Relaxed structures: SrCaSiO4

In SrCaSiO4, one Si atom in 4 was replaced by Al, In or Sb. All runs used one cell of 28 atoms, in which the atoms and the lattice relaxed.

SrCaSiO4 (P21/m), relaxed in HSE06:
{"group": "P2_1/m", "cell": {"a": 5.469, "b": 5.659, "c": 6.707, "beta": 108.41}, "sites": [["Ca", "2e", 0.3071, 0.75, 0.9672], ["O", "2e", 0.061, 0.25, 0.3337], ["O", "2e", 0.0783, 0.25, 0.9414], ["O", "4f", 0.4476, 0.0242, 0.238], ["Si", "2e", 0.2497, 0.25, 0.1874], ["Sr", "2e", 0.2084, 0.75, 0.4283]]}

SrCaSiO4 (P21/m), relaxed in PBEsol:
{"group": "P2_1/m", "cell": {"a": 5.443, "b": 5.59, "c": 6.685, "beta": 108.55}, "sites": [["Ca", "2e", 0.3058, 0.75, 0.966], ["O", "2e", 0.0619, 0.25, 0.3363], ["O", "2e", 0.0779, 0.25, 0.9395], ["O", "4f", 0.4525, 0.0207, 0.2396], ["Si", "2e", 0.2517, 0.25, 0.1882], ["Sr", "2e", 0.2089, 0.75, 0.4288]]}

Al substituting for Si in SrCaSiO4 (P21/m), 1 in 4, spin-polarized, relaxed in HSE06:
28
Lattice="3.435 0 6.4256 -5.5315 5.6762 -0.038 -5.5315 -5.6762 -0.038" pbc="T T T"
Ca -1.808 -1.463 0.198
Ca -7.34 -1.375 0.16
O -6.058 1.419 0.31
O -6.043 -4.257 0.449
Si -4.582 -1.494 1.169
Si -4.582 4.332 1.169
O -3.621 -0.187 1.403
O -3.621 3.025 1.403
O -3.568 -2.735 1.525
O -9.1 -0.103 1.487
O -5.924 -1.466 2.096
O -0.392 -1.372 2.134
Sr -5.233 1.419 2.669
Sr -5.18 -4.257 2.847
Sr -2.357 -1.482 3.655
Sr -2.357 4.32 3.655
O -7.128 1.419 4.155
O -1.693 1.419 4.255
O -4.015 0.143 4.847
O -4.015 2.696 4.847
O -4.137 -2.915 4.903
O 1.395 0.076 4.94
Al -3.055 -4.257 5.109
Si -3.041 1.419 5.17
O -1.613 -1.658 6.044
O -1.613 4.496 6.044
Ca -5.822 1.419 6.092
Ca -0.288 1.419 6.159

Al substituting for Si in SrCaSiO4 (P21/m), 1 in 4, spin-polarized, relaxed in PBEsol:
28
Lattice="3.3891 0 6.3773 -5.5027 5.5935 -0.0137 -5.5027 -5.5935 -0.0137" pbc="T T T"
Ca -7.293 -1.382 0.202
Ca -1.791 -1.415 0.216
O -6.018 1.398 0.344
O -5.982 -4.195 0.461
Si -4.546 -1.465 1.204
Si -4.546 4.262 1.204
O -3.574 -0.154 1.421
O -3.574 2.951 1.421
O -9.024 -0.093 1.539
O -3.521 -2.703 1.553
O -5.891 -1.42 2.135
O -0.388 -1.377 2.149
Sr -5.223 1.398 2.689
Sr -5.205 -4.195 2.814
Sr -2.365 -1.471 3.632
Sr -2.365 4.268 3.632
O -7.125 1.398 4.135
O -1.721 1.398 4.216
O -4.047 0.114 4.832
O -4.047 2.683 4.832
O -4.174 -2.856 4.877
O 1.329 0.059 4.89
Al -3.061 -4.195 5.123
Si -3.068 1.398 5.15
O -1.621 -1.619 6.01
O -1.621 4.416 6.01
Ca -5.851 1.398 6.097
Ca -0.318 1.398 6.108

Al substituting for Si in SrCaSiO4 (P21/m), 1 in 4, spin-polarized, relaxed in r2SCAN:
28
Lattice="3.3968 0 6.4149 -5.5145 5.6287 -0.0141 -5.5145 -5.6287 -0.0141" pbc="T T T"
Ca -7.309 -1.367 0.196
Ca -1.795 -1.447 0.21
O -6.053 1.407 0.331
O -6.028 -4.221 0.453
Si -4.55 -1.481 1.205
Si -4.55 4.295 1.205
O -3.59 -0.171 1.433
O -3.59 2.985 1.433
O -9.051 -0.094 1.543
O -3.537 -2.72 1.557
O -5.892 -1.447 2.132
O -0.378 -1.367 2.146
Sr -5.238 1.407 2.699
Sr -5.209 -4.221 2.846
Sr -2.359 -1.471 3.66
Sr -2.359 4.285 3.66
O -7.15 1.407 4.173
O -1.731 1.407 4.256
O -4.17 -2.877 4.915
O -4.048 0.128 4.856
O 1.344 0.063 4.929
O -4.048 2.686 4.856
Al -3.084 -4.221 5.129
Si -3.077 1.407 5.177
O -1.612 -1.638 6.061
Ca -5.853 1.407 6.125
O -1.612 4.453 6.061
Ca -0.317 1.407 6.159

Sb substituting for Si in SrCaSiO4 (P21/m), 1 in 4, spin-polarized, relaxed in HSE06:
28
Lattice="3.4565 -0.2608 6.3747 -5.8082 5.9431 -0.1489 -5.4853 -5.632 0.1558" pbc="T T T"
Ca -1.725 -1.079 0.172
Ca -7.417 -0.907 0.266
O -6.263 1.359 0.346
O -6.037 -4.348 0.548
Si -4.653 -1.408 1.133
Si -4.837 4.456 1.171
O -3.675 -0.086 1.3
O -9.276 0.091 1.452
O -3.675 -2.624 1.639
O -3.955 3.168 1.685
O -5.983 -1.262 2.08
O -0.414 -1.195 2.161
Sr -5.338 1.313 2.718
Sr -5.325 -4.315 2.859
Sr -2.439 -1.254 3.568
Sr -2.409 4.173 3.595
O -1.878 1.441 4.223
O -7.078 0.905 4.288
O 1.35 -0.013 4.675
O -4.145 0.143 4.727
O -4.203 2.698 4.995
Sb -2.92 -4.165 5.1
O -4.448 -2.88 5.176
Si -3.213 1.416 5.179
O -1.688 -1.855 5.959
O -1.804 3.962 5.998
Ca -5.942 1.442 6.224
Ca -0.499 1.5 6.178

Sb substituting for Si in SrCaSiO4 (P21/m), 1 in 4, spin-polarized, relaxed in PBEsol:
28
Lattice="3.4395 -0.3009 6.3401 -5.8049 5.9106 -0.1731 -5.4323 -5.5525 0.1795" pbc="T T T"
Ca -1.701 -1.037 0.181
Ca -7.389 -0.861 0.282
O -6.217 1.373 0.357
O -5.984 -4.305 0.585
Si -4.627 -1.39 1.131
Si -4.825 4.426 1.151
O -3.642 -0.062 1.296
O -9.211 0.151 1.478
O -3.639 -2.605 1.644
O -3.917 3.138 1.65
O -5.96 -1.234 2.085
O -0.414 -1.205 2.17
Sr -5.302 1.326 2.698
Sr -5.263 -4.254 2.876
Sr -2.445 -1.234 3.546
Sr -2.415 4.126 3.552
O -7.039 0.898 4.241
O -1.871 1.399 4.173
O 1.299 -0.039 4.661
O -4.161 0.13 4.714
O -4.199 2.691 4.951
Sb -2.879 -4.108 5.092
O -4.435 -2.819 5.125
Si -3.203 1.404 5.151
O -1.692 -1.88 5.911
O -1.802 3.909 5.929
Ca -0.484 1.435 6.116
Ca -5.919 1.399 6.176

Sb substituting for Si in SrCaSiO4 (P21/m), 1 in 4, spin-polarized, relaxed in r2SCAN:
28
Lattice="3.4315 -0.255 6.3733 -5.7854 5.9247 -0.1338 -5.4505 -5.6012 0.1547" pbc="T T T"
Ca -1.719 -1.092 0.183
Ca -7.393 -0.921 0.287
O -6.229 1.38 0.364
O -6.017 -4.32 0.541
Si -4.617 -1.391 1.142
Si -4.8 4.444 1.19
O -3.645 -0.066 1.336
O -9.22 0.12 1.506
O -3.627 -2.611 1.616
O -3.889 3.157 1.665
O -5.943 -1.277 2.099
O -0.402 -1.228 2.173
Sr -5.315 1.352 2.725
Sr -5.308 -4.264 2.852
Sr -2.441 -1.23 3.578
Sr -2.399 4.155 3.604
O -1.887 1.435 4.224
O -7.054 0.895 4.29
O 1.286 -0.008 4.691
O -4.164 0.153 4.762
O -4.196 2.712 4.991
Sb -2.917 -4.14 5.079
O -4.442 -2.833 5.132
Si -3.215 1.422 5.193
O -1.682 -1.797 5.962
O -1.784 3.988 6.008
Ca -5.924 1.426 6.231
Ca -0.485 1.469 6.168
